Crystal record: MgMnS2 (P-4m2)

This crystal was modelled from MgMnTe2 (P-4m2) by replacing Te by S.

We optimised the atoms and lattice with plane-wave PBE in our DFT code, keeping the symmetry. We then ran the hybrid HSE06 (our DFT code) on the result. For comparison we relaxed it with AM05+U (VASP; U = 4.5 eV on Mn d).

Computing times, on virtual CPUs of a shared Intel Xeon (Granite Rapids) server
Method | k-points | One run
PBE (our DFT code) | 5×5×5 | 85 s on 1 CPU
AM05+U (VASP) | 5×5×5 | not given
r2SCAN+rVV10 (our DFT code) | 5×5×5 | 3 min on 1 CPU
HSE06 (our DFT code) | 3×3×3 | 1.9 min on 2 CPUs
One run is the wall time to compute the 8-atom cell from scratch, at fixed geometry with those k-points, plus any analysis of its bands, orbitals and charges, which differs between methods.

The HSE06 k-mesh misses a band edge, which was reached by a step of 0.14 eV along the PBE bands. The formation energy's elemental references include antiferromagnetic fcc Mn and the S8 molecule. In PBE, the conduction edge lies off the points of symmetry and was only roughly located, which at times puts the electron mass 10% or more off. Bulk MgMnS2 was computed with one antiparallel order, which can lower its symmetry. At its relaxed geometry under PBE, the parallel order ends about 200 meV per magnetic atom higher, and no other order was tried.

The crystal is tetragonal (P-4m2). Its 8-atom cell in POSCAR format:
MgMnS2
1.0
-5.604 0 3.9587
-5.604 0 -3.9587
5.604 -3.9587 0
Mg Mn S
2 2 4
Direct
0 0 0
0.5 0.5 0
0.75 0.25 0.5
0.25 0.75 0.5
0.38 0.88 0
0.62 0.62 0.5
0.88 0.38 0
0.12 0.12 0.5

At 0 K, PBE finds no imaginary vibration at the zone centre.

Property | Method and value
Band gap (eV) | PBE gives 2.09, HSE06 gives 3.97, AM05+U gives 3.17
Formation energy (eV/atom) | PBE gives −1.033
Volume per atom (Å³) | PBE gives 21.96, AM05+U gives 22.63
Bulk modulus (GPa) | PBE gives 55
Harmonic-mean electron mass (m_e) | PBE gives 1.713

In PBE the gap is indirect; the valence edge is mainly S p and Mn d; the conduction edge is mainly Mn d. r2SCAN+rVV10 in our DFT code disagrees on the formation energy, giving −1.437 eV/atom.